Relaxed structures: KLaS2

In KLaS2, one La atom in 7 was replaced by Ti, Y or Bi. All runs used one cell of 28 atoms, in which the atoms and the lattice relaxed.

KLaS2 (R-3m), relaxed in r2SCAN+rVV10:
{"group": "R-3m", "cell": {"a": 4.272, "c": 21.763}, "sites": [["K", "3a", 0, 0, 0], ["La", "3b", 0, 0, 0.5], ["S", "6c", 0, 0, 0.2374]]}

KLaS2 (R-3m), relaxed in HISS:
{"group": "R-3m", "cell": {"a": 4.278, "c": 21.986}, "sites": [["K", "3a", 0, 0, 0], ["La", "3b", 0, 0, 0.5], ["S", "6c", 0, 0, 0.2363]]}

Ti substituting for La in KLaS2 (R-3m), 1 in 7, spin-polarized, relaxed in HSE06:
{"group": "R-3", "cell": {"a": 11.128, "c": 22.038}, "sites": [["K", "3a", 0, 0, 0], ["K", "18f", 0.0432, 0.2344, 0.666], ["La", "18f", 0.053, 0.2441, 0.1662], ["S", "6c", 0, 0, 0.236], ["S", "18f", 0.0423, 0.2146, 0.4347], ["S", "18f", 0.0518, 0.241, 0.904], ["Ti", "3b", 0, 0, 0.5]]}

Ti substituting for La in KLaS2 (R-3m), 1 in 7, spin-polarized, relaxed in PBEsol:
{"group": "R-3", "cell": {"a": 10.992, "c": 21.736}, "sites": [["K", "3a", 0, 0, 0], ["K", "18f", 0.0423, 0.2347, 0.6666], ["La", "18f", 0.0536, 0.2449, 0.166], ["S", "6c", 0, 0, 0.236], ["S", "18f", 0.0418, 0.212, 0.4342], ["S", "18f", 0.0521, 0.241, 0.9046], ["Ti", "3b", 0, 0, 0.5]]}

Ti substituting for La in KLaS2 (R-3m), 1 in 7, spin-polarized, relaxed in r2SCAN:
{"group": "R-3", "cell": {"a": 11.144, "c": 21.969}, "sites": [["K", "3a", 0, 0, 0], ["K", "18f", 0.0424, 0.2346, 0.6664], ["La", "18f", 0.0532, 0.2443, 0.1661], ["S", "6c", 0, 0, 0.2364], ["S", "18f", 0.0421, 0.2141, 0.4342], ["S", "18f", 0.0519, 0.2411, 0.9046], ["Ti", "3b", 0, 0, 0.5]]}

Ti substituting for La in KLaS2 (R-3m), 1 in 7, spin-polarized, relaxed in r2SCAN+rVV10:
{"group": "R-3", "cell": {"a": 11.09, "c": 21.789}, "sites": [["K", "3b", 0, 0, 0.5], ["K", "18f", 0.0415, 0.8066, 0.1667], ["La", "18f", 0.0533, 0.809, 0.6661], ["S", "6c", 0, 0, 0.2631], ["S", "18f", 0.0418, 0.828, 0.9335], ["S", "18f", 0.052, 0.8109, 0.4053], ["Ti", "3a", 0, 0, 0]]}

Ti substituting for La in KLaS2 (R-3m), 1 in 7, spin-polarized, relaxed in HISS:
{"group": "R-3", "cell": {"a": 11.119, "c": 21.985}, "sites": [["K", "3a", 0, 0, 0], ["K", "18f", 0.0432, 0.2344, 0.666], ["La", "18f", 0.053, 0.244, 0.1661], ["S", "6c", 0, 0, 0.2362], ["S", "18f", 0.0423, 0.2146, 0.4345], ["S", "18f", 0.0518, 0.241, 0.9042], ["Ti", "3b", 0, 0, 0.5]]}

Y substituting for La in KLaS2 (R-3m), 1 in 7, relaxed in HSE06:
{"group": "R-3", "cell": {"a": 11.238, "c": 22.042}, "sites": [["K", "3b", 0, 0, 0.5], ["K", "18f", 0.0453, 0.8086, 0.1666], ["La", "18f", 0.0501, 0.8092, 0.6665], ["S", "6c", 0, 0, 0.264], ["S", "18f", 0.0454, 0.817, 0.9317], ["S", "18f", 0.0494, 0.8101, 0.4033], ["Y", "3a", 0, 0, 0]]}

Y substituting for La in KLaS2 (R-3m), 1 in 7, relaxed in PBEsol:
{"group": "R-3", "cell": {"a": 11.132, "c": 21.704}, "sites": [["K", "3b", 0, 0, 0.5], ["K", "18f", 0.0451, 0.8083, 0.1667], ["La", "18f", 0.0502, 0.8092, 0.6664], ["S", "6c", 0, 0, 0.2639], ["S", "18f", 0.0453, 0.817, 0.9312], ["S", "18f", 0.0494, 0.8101, 0.4036], ["Y", "3a", 0, 0, 0]]}

Y substituting for La in KLaS2 (R-3m), 1 in 7, relaxed in r2SCAN:
{"group": "R-3", "cell": {"a": 11.26, "c": 21.964}, "sites": [["K", "3a", 0, 0, 0], ["K", "18f", 0.045, 0.2367, 0.6667], ["La", "18f", 0.0501, 0.2409, 0.1665], ["S", "6c", 0, 0, 0.2365], ["S", "18f", 0.0452, 0.2282, 0.4312], ["S", "18f", 0.0494, 0.2393, 0.9038], ["Y", "3b", 0, 0, 0.5]]}

Y substituting for La in KLaS2 (R-3m), 1 in 7, relaxed in r2SCAN+rVV10:
{"group": "R-3", "cell": {"a": 11.209, "c": 21.78}, "sites": [["K", "3a", 0, 0, 0], ["K", "18f", 0.0447, 0.2369, 0.6668], ["La", "18f", 0.0502, 0.2409, 0.1665], ["S", "6c", 0, 0, 0.2371], ["S", "18f", 0.0451, 0.2281, 0.4305], ["S", "18f", 0.0495, 0.2393, 0.9044], ["Y", "3b", 0, 0, 0.5]]}

Y substituting for La in KLaS2 (R-3m), 1 in 7, relaxed in HISS:
{"group": "R-3", "cell": {"a": 11.226, "c": 21.99}, "sites": [["K", "3b", 0, 0, 0.5], ["K", "18f", 0.0452, 0.8086, 0.1666], ["La", "18f", 0.0501, 0.8093, 0.6664], ["S", "6c", 0, 0, 0.2638], ["S", "18f", 0.0453, 0.8172, 0.9316], ["S", "18f", 0.0494, 0.8101, 0.4035], ["Y", "3a", 0, 0, 0]]}

Bi substituting for La in KLaS2 (R-3m), 1 in 7, relaxed in HSE06:
{"group": "R-3", "cell": {"a": 11.269, "c": 22.059}, "sites": [["Bi", "3a", 0, 0, 0], ["K", "3b", 0, 0, 0.5], ["K", "18f", 0.0473, 0.8107, 0.1662], ["La", "18f", 0.0492, 0.8092, 0.6665], ["S", "6c", 0, 0, 0.2641], ["S", "18f", 0.0468, 0.8129, 0.9305], ["S", "18f", 0.0483, 0.8096, 0.4031]]}

Bi substituting for La in KLaS2 (R-3m), 1 in 7, relaxed in PBEsol:
{"group": "R-3", "cell": {"a": 11.17, "c": 21.72}, "sites": [["Bi", "3a", 0, 0, 0], ["K", "3b", 0, 0, 0.5], ["K", "18f", 0.0473, 0.8106, 0.1663], ["La", "18f", 0.0491, 0.8092, 0.6665], ["S", "6c", 0, 0, 0.264], ["S", "18f", 0.047, 0.8121, 0.9298], ["S", "18f", 0.0482, 0.8096, 0.4033]]}

Bi substituting for La in KLaS2 (R-3m), 1 in 7, relaxed in r2SCAN:
{"group": "R-3", "cell": {"a": 11.293, "c": 21.979}, "sites": [["Bi", "3a", 0, 0, 0], ["K", "3b", 0, 0, 0.5], ["K", "18f", 0.047, 0.8104, 0.1663], ["La", "18f", 0.0492, 0.8092, 0.6665], ["S", "6c", 0, 0, 0.2636], ["S", "18f", 0.0468, 0.8126, 0.9298], ["S", "18f", 0.0483, 0.8096, 0.4036]]}

Bi substituting for La in KLaS2 (R-3m), 1 in 7, relaxed in r2SCAN+rVV10:
{"group": "R-3", "cell": {"a": 11.241, "c": 21.792}, "sites": [["Bi", "3b", 0, 0, 0.5], ["K", "3a", 0, 0, 0], ["K", "18f", 0.0468, 0.2367, 0.6664], ["La", "18f", 0.0492, 0.24, 0.1665], ["S", "6c", 0, 0, 0.237], ["S", "18f", 0.0468, 0.2341, 0.4291], ["S", "18f", 0.0484, 0.2388, 0.9043]]}

Bi substituting for La in KLaS2 (R-3m), 1 in 7, relaxed in HISS:
{"group": "R-3", "cell": {"a": 11.254, "c": 22.005}, "sites": [["Bi", "3a", 0, 0, 0], ["K", "3b", 0, 0, 0.5], ["K", "18f", 0.0471, 0.8107, 0.1662], ["La", "18f", 0.0493, 0.8092, 0.6665], ["S", "6c", 0, 0, 0.2639], ["S", "18f", 0.0466, 0.8135, 0.9305], ["S", "18f", 0.0484, 0.8096, 0.4033]]}
